Computed properties of Ta3Nb3GaPt (R3)

This crystal was derived from Nb3Al (Pm-3n) by replacing 50% of the Al by Ga in an ordered pattern, then replacing Al by Pt, then making a 1 + 1 superlattice of Nb and Ta (111) planes.

We optimised the atoms and lattice with plane-wave r2SCAN in VASP, keeping the symmetry. For comparison we relaxed it with PBEsol (VASP) and the machine-learned potential PET-OMAD-S.

Computing times, on virtual CPUs of a shared Intel Xeon server
Method | k-points | One run
r2SCAN (VASP) | 7×7×7 | not given
r2SCAN (GPAW) | 7×7×7 | 2.8 min on 8 CPUs
PBEsol (VASP) | 7×7×7 | not given
MS2 (GPAW) | 7×7×7 | 2.2 min on 8 CPUs
PET-OMAD-S | n/a | under 1 s on 1 CPU
One run is the wall time to compute the 8-atom cell from scratch, at fixed geometry with those k-points, plus any analysis of its bands, orbitals and charges, which differs between methods.

The density of states is a broadened average over interpolated bands, and can be 20% or more from the value at the Fermi level itself.

Trigonal, R3 (No. 146, hexagonal axes), with a = 7.309 Å, c = 8.950 Å
Ga 3a (0, 0, 0.000)
Pt 3a (0, 0, 0.502)
Ta 9b (0.4171, 0.0826, 0.082)
Nb 9b (0.2499, 0.2509, 0.251)

Property | Method and value
Formation energy (eV/atom) | r2SCAN gives −0.324, PBEsol gives −0.298, PET-OMAD-S gives −0.315
Volume per atom (Å³) | r2SCAN gives 17.25, PBEsol gives 16.87, PET-OMAD-S gives 16.86
Bulk modulus (GPa) | PET-OMAD-S gives 184
Density of states within 0.4 eV of E_F (states/eV per atom) | r2SCAN gives 1.08, PBEsol gives 1.12

It has no band gap in r2SCAN, and the states at the Fermi level are mainly Nb d and Ta d.

At 0 K, PET-OMAD-S finds no imaginary vibration in a supercell of 64 atoms.